AgBiO2 (Pmc21)

The starting structure is that of PbO (Pbcm), with Pb replaced by equal parts of Ag and Bi in one ordered arrangement.

Structure relaxed by PBE in the program VASP.

Computing times, on virtual CPUs of a shared server
Method | k-points | One run
PBE (VASP) | 6×5×5 | 4.3 min on 1 CPU
One run is the wall time to compute the 8-atom cell from scratch, at fixed geometry with those k-points, plus any analysis of its bands, orbitals and charges, which differs between methods.

Spin-orbit coupling is left out of the properties listed below, though the crystal holds Bi. In PBE, the conduction edge lies off the points of symmetry and was only roughly located, which at times puts the electron mass 10% or more off. In PBE, the valence edge lies off the points of symmetry and was only roughly located, which at times puts the hole mass 10% or more off.

data_AgBiO2
_symmetry_space_group_name_H-M 'Pmc21'
_symmetry_Int_Tables_number 26
_cell_length_a 4.617
_cell_length_b 5.965
_cell_length_c 4.884
_cell_angle_alpha 90
_cell_angle_beta 90
_cell_angle_gamma 90
loop_
_atom_site_label
_atom_site_fract_x
_atom_site_fract_y
_atom_site_fract_z
O1 0 0.1361 0.5548
O2 0.5 0.7292 0.4771
Ag1 0.5 0.3138 0.4727
Bi1 0 0.2242 0.9954

Ag has 5 O at 2.43 to 2.57 Å; Bi has 4 O at 2.17 to 2.33 Å.

Property | PBE
Band gap (eV) | 0.85
Formation energy (eV/atom) | −0.690
Volume per atom (Å³) | 16.81
Harmonic-mean electron mass (m_e) | 0.399
Harmonic-mean hole mass (m_e) | 0.82
Highest TO phonon at Γ (cm⁻¹) | 456

In PBE the gap is indirect; the valence edge is mainly O p and Ag d. In Quantum ESPRESSO, PBE gives a formation energy of −0.628 eV/atom. The machine-learned potential MACE-MPA-0 has no result, as it relaxes the parent to another structure.

At 0 K, PBE finds it unstable, with imaginary vibration at the zone centre (down to 78i cm⁻¹), though PBE in the program Quantum ESPRESSO finds no imaginary vibration at the zone centre.